Relaxed structures: Ga2AlPAs2

A uniaxial stress strained Ga2AlPAs2 along [0001]. Positive strain is tensile. Indices refer to the conventional cell of the ordered crystal (P3m1). The atoms and the rest of the lattice relaxed, so that the only stress is the imposed one.

Ga2AlPAs2 (P3m1), -2.4% uniaxial strain along [0001], relaxed in PBE:
{"group": "P3m1", "cell": {"a": 4.023, "c": 9.565}, "sites": [["Al", "1a", 0, 0, 0.0047], ["As", "1b", "1/3", "2/3", 0.922], ["As", "1c", "2/3", "1/3", 0.5815], ["Ga", "1b", "1/3", "2/3", 0.6656], ["Ga", "1c", "2/3", "1/3", 0.3253], ["P", "1a", 0, 0, 0.2509]]}

Ga2AlPAs2 (P3m1), -1.2% uniaxial strain along [0001], relaxed in PBE:
{"group": "P3m1", "cell": {"a": 4.014, "c": 9.682}, "sites": [["Al", "1a", 0, 0, 0.0054], ["As", "1b", "1/3", "2/3", 0.9212], ["As", "1c", "2/3", "1/3", 0.5808], ["Ga", "1b", "1/3", "2/3", 0.6663], ["Ga", "1c", "2/3", "1/3", 0.3261], ["P", "1a", 0, 0, 0.2502]]}

Ga2AlPAs2 (P3m1), +1.2% uniaxial strain along [0001], relaxed in PBE:
{"group": "P3m1", "cell": {"a": 3.996, "c": 9.917}, "sites": [["Al", "1a", 0, 0, 0.0068], ["As", "1b", "1/3", "2/3", 0.9198], ["As", "1c", "2/3", "1/3", 0.5796], ["Ga", "1b", "1/3", "2/3", 0.6675], ["Ga", "1c", "2/3", "1/3", 0.3274], ["P", "1a", 0, 0, 0.2489]]}

Ga2AlPAs2 (P3m1), +2.4% uniaxial strain along [0001], relaxed in PBE:
{"group": "P3m1", "cell": {"a": 3.989, "c": 10.035}, "sites": [["Al", "1a", 0, 0, 0.0073], ["As", "1b", "1/3", "2/3", 0.9193], ["As", "1c", "2/3", "1/3", 0.5792], ["Ga", "1b", "1/3", "2/3", 0.668], ["Ga", "1c", "2/3", "1/3", 0.3278], ["P", "1a", 0, 0, 0.2484]]}

Ga2AlPAs2 (P3m1), +2.4% uniaxial strain along [0001], other dimensions held, relaxed in PBE:
{"group": "P3m1", "cell": {"a": 4.005, "c": 10.035}, "sites": [["Al", "1a", 0, 0, 0.0071], ["As", "1b", "1/3", "2/3", 0.9196], ["As", "1c", "2/3", "1/3", 0.5794], ["Ga", "1b", "1/3", "2/3", 0.6679], ["Ga", "1c", "2/3", "1/3", 0.3277], ["P", "1a", 0, 0, 0.2484]]}
